Relaxed structures: ZrFeCoIn

The amount of Ta in ZrFeCoIn was varied, by putting it in place of one Zr atom in cells of 32 and 16 atoms. In each cell the atoms and the lattice relaxed.

ZrFeCoIn (F-43m), relaxed in r2SCAN (VASP):
{"group": "F-43m", "cell": {"a": 6.217}, "sites": [["Co", "4c", 0.25, 0.25, 0.25], ["Fe", "4d", 0.25, 0.25, 0.75], ["In", "4a", 0, 0, 0], ["Zr", "4b", 0, 0, 0.5]]}

ZrFeCoIn (F-43m), relaxed in optB88-vdW (CP2K):
{"group": "F-43m", "cell": {"a": 6.272}, "sites": [["Co", "4c", 0.25, 0.25, 0.25], ["Fe", "4d", 0.25, 0.25, 0.75], ["In", "4a", 0, 0, 0], ["Zr", "4b", 0, 0, 0.5]]}

Ta substituting for Zr in ZrFeCoIn (F-43m), 12.5% Ta, relaxed in r2SCAN (VASP):
{"group": "F-43m", "cell": {"a": 12.401}, "sites": [["Co", "16e", 0.1251, 0.1251, 0.1251], ["Co", "16e", 0.1277, 0.1277, 0.6277], ["Fe", "16e", 0.125, 0.125, 0.375], ["Fe", "16e", 0.1281, 0.1281, 0.8719], ["In", "4a", 0, 0, 0], ["In", "4b", 0, 0, 0.5], ["In", "24g", 0.0003, 0.25, 0.25], ["Ta", "4d", 0.25, 0.25, 0.75], ["Zr", "4c", 0.25, 0.25, 0.25], ["Zr", "24f", 0, 0, 0.2498]]}

Ta substituting for Zr in ZrFeCoIn (F-43m), 12.5% Ta, relaxed in PBEsol (VASP):
{"group": "F-43m", "cell": {"a": 12.312}, "sites": [["Co", "16e", 0.125, 0.125, 0.125], ["Co", "16e", 0.1275, 0.1275, 0.6275], ["Fe", "16e", 0.125, 0.125, 0.375], ["Fe", "16e", 0.1281, 0.1281, 0.8719], ["In", "4a", 0, 0, 0], ["In", "4b", 0, 0, 0.5], ["In", "24g", 0.0003, 0.25, 0.25], ["Ta", "4d", 0.25, 0.25, 0.75], ["Zr", "4c", 0.25, 0.25, 0.25], ["Zr", "24f", 0, 0, 0.2499]]}

Ta substituting for Zr in ZrFeCoIn (F-43m), 25% Ta, relaxed in r2SCAN (VASP):
{"group": "P-43m", "cell": {"a": 6.185}, "sites": [["Co", "4e", 0.2554, 0.2554, 0.2554], ["Fe", "4e", 0.2563, 0.2563, 0.7437], ["In", "1a", 0, 0, 0], ["In", "3c", 0, 0.5, 0.5], ["Ta", "1b", 0.5, 0.5, 0.5], ["Zr", "3d", 0, 0, 0.5]]}

Ta substituting for Zr in ZrFeCoIn (F-43m), 25% Ta, relaxed in PBEsol (VASP):
{"group": "P-43m", "cell": {"a": 6.142}, "sites": [["Co", "4e", 0.255, 0.255, 0.255], ["Fe", "4e", 0.2561, 0.2561, 0.7439], ["In", "1a", 0, 0, 0], ["In", "3c", 0, 0.5, 0.5], ["Ta", "1b", 0.5, 0.5, 0.5], ["Zr", "3d", 0, 0, 0.5]]}

Ta substituting for Zr in ZrFeCoIn (F-43m), 25% Ta, relaxed in LDA (GPAW):
{"group": "P-43m", "cell": {"a": 6.077}, "sites": [["Co", "4e", 0.2547, 0.2547, 0.2547], ["Fe", "4e", 0.2559, 0.2559, 0.7441], ["In", "1a", 0, 0, 0], ["In", "3c", 0, 0.5, 0.5], ["Ta", "1b", 0.5, 0.5, 0.5], ["Zr", "3d", 0, 0, 0.5]]}

Ta substituting for Zr in ZrFeCoIn (F-43m), 25% Ta, relaxed in optB88-vdW (CP2K):
{"group": "P-43m", "cell": {"a": 6.24}, "sites": [["Co", "4e", 0.2561, 0.2561, 0.2561], ["Fe", "4e", 0.2567, 0.2567, 0.7433], ["In", "1a", 0, 0, 0], ["In", "3c", 0, 0.5, 0.5], ["Ta", "1b", 0.5, 0.5, 0.5], ["Zr", "3d", 0, 0, 0.5]]}
